Crystal record: Ti3Mo5N8 (Pmm2)

The starting structure is that of MoN (P6_3/mmc), with 3/8 of the Mo replaced by Ti in one ordered arrangement.

How was it computed?
We optimised the atoms and lattice with plane-wave r2SCAN in VASP, keeping the symmetry. For comparison we relaxed it with PBE (Quantum ESPRESSO) and the machine-learned potential PET-MAD-S 1.6.

Computing times, on virtual CPUs of a shared server
Method | k-points | One run
r2SCAN (VASP) | 11×3×7 | not given
r2SCAN (GPAW) | 11×3×7 | 7.8 min on 8 CPUs
PBE (Quantum ESPRESSO) | 11×3×7 | not given
r2SCAN+rVV10 (VASP) | 11×3×7 | not given
PET-MAD-S 1.6 | n/a | under 1 s on 1 CPU
One run is the wall time to compute the 16-atom cell from scratch, at fixed geometry with those k-points, plus any analysis of its bands, orbitals and charges, which differs between methods.

The density of states is a broadened average over interpolated bands, and can be 20% or more from the value at the Fermi level itself.

What does the calculation predict?
Formation energy (eV/atom): r2SCAN gives −1.043, PBE gives −0.893, PET-MAD-S 1.6 gives −1.038
Volume per atom (Å³): r2SCAN gives 9.88, PBE gives 9.92, PET-MAD-S 1.6 gives 9.93
Bulk modulus (GPa): PET-MAD-S 1.6 gives 243
Density of states within 0.4 eV of E_F (states/eV per atom): r2SCAN gives 0.30, PBE gives 0.33

It has no band gap in r2SCAN, and the states at the Fermi level are mainly Mo d and Ti d.

What is known of its stability?
At 0 K, PET-MAD-S 1.6 finds it unstable, with imaginary vibration in a supercell of 64 atoms (down to 112i cm⁻¹).

Where are the atoms?
The crystal is orthorhombic (Pmm2). Its primitive cell in fractional coordinates:
a, b, c = 2.863, 11.169, 4.944 Å; α, β, γ = 90°, 90°, 90°
N 0 0.1231 0.664
N 0.5 0.3761 0.8382
N 0.5 0.6239 0.8382
N 0 0.8769 0.664
N 0.5 0.1225 0.1656
N 0 0.379 0.3322
N 0 0.621 0.3322
N 0.5 0.8775 0.1656
Ti 0 0.2474 0
Ti 0 0.7526 0
Ti 0.5 0 0.4968
Mo 0 0 0.0012
Mo 0 0.5 0.9967
Mo 0.5 0.5 0.5065
Mo 0.5 0.2483 0.4994
Mo 0.5 0.7517 0.4994